Relaxed structures: Sn5Se4Te

In Sn5Se4Te, every Sn atom was replaced by Zn or Hg. Each began in the structure of Sn5Se4Te, and the atoms and the lattice relaxed within its symmetry.

Sn5Se4Te (Immm), relaxed in vdW-DF2 (SIESTA):
{"group": "Immm", "cell": {"a": 4.521, "b": 6.419, "c": 22.641}, "sites": [["Se", "4j", 0, 0.5, 0.2029], ["Se", "4j", 0, 0.5, 0.3994], ["Sn", "2a", 0, 0, 0], ["Sn", "4i", 0, 0, 0.1984], ["Sn", "4i", 0, 0, 0.3934], ["Te", "2d", 0, 0.5, 0]]}

Zn5Se4Te (Immm), unstable to distortion according to a learned potential, relaxed in PBEsol (VASP):
{"group": "Immm", "cell": {"a": 3.726, "b": 5.397, "c": 19.13}, "sites": [["Se", "4j", 0, 0.5, 0.2044], ["Se", "4j", 0, 0.5, 0.3987], ["Te", "2d", 0, 0.5, 0], ["Zn", "2a", 0, 0, 0], ["Zn", "4i", 0, 0, 0.196], ["Zn", "4i", 0, 0, 0.3872]]}

Zn5Se4Te (Immm), unstable to distortion according to a learned potential, relaxed in vdW-DF2 (SIESTA):
{"group": "Immm", "cell": {"a": 3.946, "b": 5.687, "c": 20.111}, "sites": [["Se", "4j", 0, 0.5, 0.2026], ["Se", "4j", 0, 0.5, 0.3969], ["Te", "2d", 0, 0.5, 0], ["Zn", "2a", 0, 0, 0], ["Zn", "4i", 0, 0, 0.195], ["Zn", "4i", 0, 0, 0.387]]}

Hg5Se4Te (Immm), unstable to distortion according to a learned potential, relaxed in PBEsol (VASP):
{"group": "Immm", "cell": {"a": 4.042, "b": 5.781, "c": 20.36}, "sites": [["Hg", "2a", 0, 0, 0], ["Hg", "4i", 0, 0, 0.1981], ["Hg", "4i", 0, 0, 0.3926], ["Se", "4j", 0, 0.5, 0.203], ["Se", "4j", 0, 0.5, 0.3975], ["Te", "2d", 0, 0.5, 0]]}

Hg5Se4Te (Immm), unstable to distortion according to a learned potential, relaxed in vdW-DF2 (SIESTA):
{"group": "Immm", "cell": {"a": 4.26, "b": 6.066, "c": 21.334}, "sites": [["Hg", "2a", 0, 0, 0], ["Hg", "4i", 0, 0, 0.1978], ["Hg", "4i", 0, 0, 0.392], ["Se", "4j", 0, 0.5, 0.2027], ["Se", "4j", 0, 0.5, 0.3976], ["Te", "2d", 0, 0.5, 0]]}

Hg5Se4Te (Immm), held on the lattice of Sn5Se4Te, relaxed in r2SCAN (VASP):
{"group": "Immm", "cell": {"a": 4.304, "b": 6.105, "c": 21.511}, "sites": [["Hg", "2a", 0, 0, 0], ["Hg", "4i", 0, 0, 0.1949], ["Hg", "4i", 0, 0, 0.3892], ["Se", "4j", 0, 0.5, 0.201], ["Se", "4j", 0, 0.5, 0.3932], ["Te", "2d", 0, 0.5, 0]]}

Hg5Se4Te (Immm), held on the lattice of Sn5Se4Te, relaxed in PBEsol (VASP):
{"group": "Immm", "cell": {"a": 4.251, "b": 6.031, "c": 21.267}, "sites": [["Hg", "2a", 0, 0, 0], ["Hg", "4i", 0, 0, 0.1974], ["Hg", "4i", 0, 0, 0.3911], ["Se", "4j", 0, 0.5, 0.2022], ["Se", "4j", 0, 0.5, 0.3936], ["Te", "2d", 0, 0.5, 0]]}

Hg5Se4Te (Immm), held on the lattice of Sn5Se4Te, relaxed in vdW-DF2 (SIESTA):
{"group": "Immm", "cell": {"a": 4.521, "b": 6.419, "c": 22.638}, "sites": [["Hg", "2a", 0, 0, 0], ["Hg", "4i", 0, 0, 0.1925], ["Hg", "4i", 0, 0, 0.3876], ["Se", "4j", 0, 0.5, 0.1991], ["Se", "4j", 0, 0.5, 0.3919], ["Te", "2d", 0, 0.5, 0]]}
